Computed properties of CsAuAgCl3 (Ama2)

This crystal was derived from CsAuCuI3 (Ama2; itself made from CsCu2I3 by substitution) by replacing I by Cl, then replacing Cu by Ag.

We optimised the atoms and lattice with plane-wave PBE, keeping the symmetry. We then ran the hybrid HSE06 on the result. For comparison we relaxed it with the machine-learned potential PET-MAD-S 1.6 and r2SCAN.

A machine-learned potential finds that this structure, once disturbed, distorts and gains at least 13 meV per atom.

Property | Method and value
Band gap (eV) | PBE gives 2.01, HSE06 gives 3.34, r2SCAN gives 2.37
Formation energy (eV/atom) | PBE gives −0.884, PET-MAD-S 1.6 gives −1.034, r2SCAN gives −1.034
Volume per atom (Å³) | PBE gives 34.96, PET-MAD-S 1.6 gives 30.42, r2SCAN gives 30.90
Harmonic-mean electron mass (m_e) | PBE gives 0.994, r2SCAN gives 0.952
Mean electronic permittivity | PBE gives 3.03
Highest TO phonon at Γ (cm⁻¹) | PBE gives 312, PET-MAD-S 1.6 gives 319

In PBE the gap is direct; the valence edge is mainly Cl p and Ag d.

At 0 K, PBE finds almost no stiffness against one strain.

The crystal is orthorhombic (Ama2). Its primitive cell in POSCAR format:
CsAuAgCl3
1.0
6.2225 0 0
0 7.1794 4.6959
0 -7.1794 4.6959
Ag Cl Cs Au
2 6 2 2
Direct
0 0.8823 0.8823
0.5 0.8823 0.8823
0.75 0.8124 0.0808
0.25 0.0808 0.8124
0.25 0.5903 0.7568
0.75 0.3495 0.1089
0.75 0.7568 0.5903
0.25 0.1089 0.3495
0.75 0.4073 0.7122
0.25 0.7122 0.4073
0.5 0.2085 0.2085
0 0.2085 0.2085

Computing times, on virtual CPUs of a shared Intel Xeon (Granite Rapids) server
Method | k-points | One run
PBE | 5×4×4 | 3.2 min on 1 CPU
r2SCAN | 5×4×4 | 2.3 min on 1 CPU
HSE06 | 3×2×2 | 4.4 min on 2 CPUs
PET-MAD-S 1.6 | n/a | under 1 s on 1 CPU
One run is the wall time to compute the 12-atom cell from scratch, at fixed geometry with those k-points, plus any analysis of its bands, orbitals and charges, which differs between methods.